Relaxed structures: Lu2OSeF2

Biaxial strain was applied to Lu2OSeF2 in the (11-20) plane. Positive strain is tensile. The atoms and the rest of the lattice relaxed, so that the only stress is the imposed one.

Lu2OSeF2 (R-3m), relaxed in r2SCAN:
{"group": "R-3m", "cell": {"a": 3.832, "c": 41.752}, "sites": [["F", "6c", 0, 0, 0.0362], ["F", "6c", 0, 0, 0.3472], ["Lu", "6c", 0, 0, 0.134], ["Lu", "6c", 0, 0, 0.2935], ["O", "6c", 0, 0, 0.1866], ["Se", "6c", 0, 0, 0.4212]]}

Lu2OSeF2 (R-3m), relaxed in r2SCAN+SOC:
{"group": "R-3m", "cell": {"a": 3.83, "c": 41.728}, "sites": [["F", "6c", 0, 0, 0.0362], ["F", "6c", 0, 0, 0.3472], ["Lu", "6c", 0, 0, 0.134], ["Lu", "6c", 0, 0, 0.2935], ["O", "6c", 0, 0, 0.1866], ["Se", "6c", 0, 0, 0.4212]]}

Lu2OSeF2 (R-3m), -2% biaxial strain in the (11-20) plane, relaxed in r2SCAN:
{"group": "C2/m", "cell": {"a": 6.504, "b": 3.896, "c": 13.81, "beta": 99.03}, "sites": [["F", "4i", 0.0313, 0, 0.1085], ["F", "4i", 0.1536, 0.5, 0.9582], ["Lu", "4i", 0.1321, 0, 0.4014], ["Lu", "4i", 0.1987, 0.5, 0.1203], ["O", "4i", 0.1906, 0, 0.5605], ["Se", "4i", 0.0818, 0.5, 0.736]]}

Lu2OSeF2 (R-3m), -2% biaxial strain in the (11-20) plane, relaxed in PBEsol:
{"group": "C2/m", "cell": {"a": 6.47, "b": 3.876, "c": 13.727, "beta": 99.04}, "sites": [["F", "4i", 0.0321, 0, 0.1099], ["F", "4i", 0.1534, 0.5, 0.9577], ["Lu", "4i", 0.1321, 0, 0.4013], ["Lu", "4i", 0.1992, 0.5, 0.1211], ["O", "4i", 0.1909, 0, 0.5609], ["Se", "4i", 0.0816, 0.5, 0.7357]]}

Lu2OSeF2 (R-3m), -1% biaxial strain in the (11-20) plane, relaxed in r2SCAN:
{"group": "C2/m", "cell": {"a": 6.571, "b": 3.864, "c": 13.951, "beta": 99.03}, "sites": [["F", "4i", 0.0335, 0, 0.1086], ["F", "4i", 0.1531, 0.5, 0.9583], ["Lu", "4i", 0.1331, 0, 0.4017], ["Lu", "4i", 0.2022, 0.5, 0.1198], ["O", "4i", 0.1885, 0, 0.5601], ["Se", "4i", 0.0804, 0.5, 0.7362]]}

Lu2OSeF2 (R-3m), -1% biaxial strain in the (11-20) plane, relaxed in PBEsol:
{"group": "C2/m", "cell": {"a": 6.536, "b": 3.844, "c": 13.867, "beta": 99.04}, "sites": [["F", "4i", 0.0341, 0, 0.11], ["F", "4i", 0.153, 0.5, 0.9578], ["Lu", "4i", 0.133, 0, 0.4017], ["Lu", "4i", 0.2025, 0.5, 0.1207], ["O", "4i", 0.1887, 0, 0.5605], ["Se", "4i", 0.0802, 0.5, 0.7359]]}

Lu2OSeF2 (R-3m), +1% biaxial strain in the (11-20) plane, relaxed in r2SCAN:
{"group": "C2/m", "cell": {"a": 6.703, "b": 3.799, "c": 14.233, "beta": 99.03}, "sites": [["F", "4i", 0.0395, 0, 0.1089], ["F", "4i", 0.1526, 0.5, 0.9586], ["Lu", "4i", 0.1349, 0, 0.4024], ["Lu", "4i", 0.2119, 0.5, 0.1192], ["O", "4i", 0.1848, 0, 0.5593], ["Se", "4i", 0.077, 0.5, 0.7364]]}

Lu2OSeF2 (R-3m), +1% biaxial strain in the (11-20) plane, relaxed in PBEsol:
{"group": "C2/m", "cell": {"a": 6.668, "b": 3.779, "c": 14.147, "beta": 99.04}, "sites": [["F", "4i", 0.0399, 0, 0.1105], ["F", "4i", 0.1524, 0.5, 0.958], ["Lu", "4i", 0.1349, 0, 0.4023], ["Lu", "4i", 0.2121, 0.5, 0.1201], ["O", "4i", 0.1848, 0, 0.5597], ["Se", "4i", 0.0769, 0.5, 0.736]]}

Lu2OSeF2 (R-3m), +2% biaxial strain in the (11-20) plane, relaxed in r2SCAN:
{"group": "C2/m", "cell": {"a": 6.77, "b": 3.766, "c": 14.374, "beta": 99.03}, "sites": [["F", "4i", 0.0435, 0, 0.1092], ["F", "4i", 0.1524, 0.5, 0.9587], ["Lu", "4i", 0.1359, 0, 0.4027], ["Lu", "4i", 0.2185, 0.5, 0.119], ["O", "4i", 0.1832, 0, 0.5589], ["Se", "4i", 0.0752, 0.5, 0.7364]]}

Lu2OSeF2 (R-3m), +2% biaxial strain in the (11-20) plane, relaxed in PBEsol:
{"group": "C2/m", "cell": {"a": 6.734, "b": 3.745, "c": 14.287, "beta": 99.04}, "sites": [["F", "4i", 0.0437, 0, 0.1109], ["F", "4i", 0.1522, 0.5, 0.9582], ["Lu", "4i", 0.1358, 0, 0.4027], ["Lu", "4i", 0.2186, 0.5, 0.12], ["O", "4i", 0.1831, 0, 0.5593], ["Se", "4i", 0.0751, 0.5, 0.7359]]}

Lu2OSeF2 (R-3m), +2% biaxial strain in the (11-20) plane, relaxed in r2SCAN+SOC:
{"group": "C2/m", "cell": {"a": 6.767, "b": 3.765, "c": 14.366, "beta": 99.03}, "sites": [["F", "4i", 0.0435, 0, 0.1092], ["F", "4i", 0.1524, 0.5, 0.9588], ["Lu", "4i", 0.1359, 0, 0.4028], ["Lu", "4i", 0.2186, 0.5, 0.1191], ["O", "4i", 0.1832, 0, 0.5589], ["Se", "4i", 0.0751, 0.5, 0.7363]]}

Lu2OSeF2 (R-3m), +2% biaxial strain in the (11-20) plane, other dimensions held, relaxed in r2SCAN:
{"group": "C2/m", "cell": {"a": 6.77, "b": 3.832, "c": 14.374, "beta": 99.03}, "sites": [["F", "4i", 0.0402, 0, 0.1089], ["F", "4i", 0.1528, 0.5, 0.9589], ["Lu", "4i", 0.1353, 0, 0.4031], ["Lu", "4i", 0.2129, 0.5, 0.1186], ["O", "4i", 0.1847, 0, 0.5588], ["Se", "4i", 0.0768, 0.5, 0.7364]]}

Lu2OSeF2 (R-3m), +2% biaxial strain in the (11-20) plane, other dimensions held, relaxed in PBEsol:
{"group": "C2/m", "cell": {"a": 6.734, "b": 3.811, "c": 14.287, "beta": 99.04}, "sites": [["F", "4i", 0.0406, 0, 0.1106], ["F", "4i", 0.1527, 0.5, 0.9583], ["Lu", "4i", 0.1353, 0, 0.403], ["Lu", "4i", 0.2131, 0.5, 0.1196], ["O", "4i", 0.1847, 0, 0.5592], ["Se", "4i", 0.0766, 0.5, 0.736]]}
